Crystal record: ZrTaNbSb (I4/mmm)

ZrTaNbSb was modelled from Ti2NbSb (P4/mmm) by replacing 50% of the Ti by Zr in an ordered pattern, then replacing Ti by Ta.

We optimised the atoms and lattice with plane-wave r2SCAN in our DFT code, keeping the symmetry. For comparison we relaxed it with the hybrid HSE06 (our DFT code) and PBEsol (our DFT code).

Computing times, on virtual CPUs of a shared AMD EPYC server
Method | k-points | One run
r2SCAN (our DFT code) | 8×8×8 | 75 s on 1 CPU
r2SCAN (VASP) | 8×8×8 | not given
PBEsol (our DFT code) | 8×8×8 | 43 s on 1 CPU
r2SCAN+D3(BJ)-ATM (our DFT code) | 8×8×8 | 68 s on 1 CPU
HSE06 (our DFT code) | 7×7×7 | 53 s on 8 CPUs
HISS (our DFT code) | 7×7×7 | 59 s on 8 CPUs
PBEsol+DMFT (w2dynamics) | 8×8×8 | not given
One run is the wall time to compute the 8-atom cell from scratch, at fixed geometry with those k-points, plus any analysis of its bands, orbitals and charges, which differs between methods. DMFT's k-points and times are for primitive cells, which can have fewer atoms, and one run covers its bands and all the iterations of its loop.

HSE06 tends to make a metal's bands too wide and its moments too large, so a GGA is often nearer to measurement. The density of states is a broadened average over interpolated bands, and can be 20% or more from the value at the Fermi level itself.

The crystal is tetragonal (I4/mmm). Its primitive cell in POSCAR format:
ZrTaNbSb
1.0
-3.6028 3.6028 0
-3.6028 -3.6028 0
3.6028 0 6.1172
Zr Ta Nb Sb
2 2 2 2
Direct
0.122 0.122 0.244
0.378 0.378 0.756
0.6219 0.6219 0.2438
0.8781 0.8781 0.7562
0 0.5 0
0.5 0 0
0.25 0.75 0.5
0.75 0.25 0.5

At 0 K, PBEsol finds no imaginary vibration at the zone centre, though the machine-learned potential SevenNet-l3i5 finds it unstable, with imaginary vibration in a supercell of 64 atoms (down to 35i cm⁻¹).

Property | r2SCAN | HSE06 | PBEsol
Formation energy (eV/atom) | −0.268 | −0.329 | −0.255
Volume per atom (Å³) | 19.85 | 19.66 | 19.33
Bulk modulus (GPa) | n/a | n/a | 156
Density of states at E_F (states/eV per atom) | 0.64 | 0.52 | 0.68
Shear modulus (GPa) | n/a | n/a | 67
Debye temperature from elasticity (K) | n/a | n/a | 314

It has no band gap in r2SCAN, and the states at the Fermi level are mainly Zr d, Nb d and Ta d. It has none in HSE06 or HISS either. The machine-learned potential SevenNet-l3i5 disagrees on the formation energy, giving −0.091 eV/atom. Dynamical mean-field theory (PBEsol+DMFT in w2dynamics; U = 3 eV and J = 0.48 eV on Nb d; a static U of 2 eV on Sb p) describes the paramagnet at 600 K. Such results depend on U and J, and some true Mott insulators stay metals. The paramagnet is a Fermi liquid. It has a mass enhancement of 1.0 and no large unscreened d moment.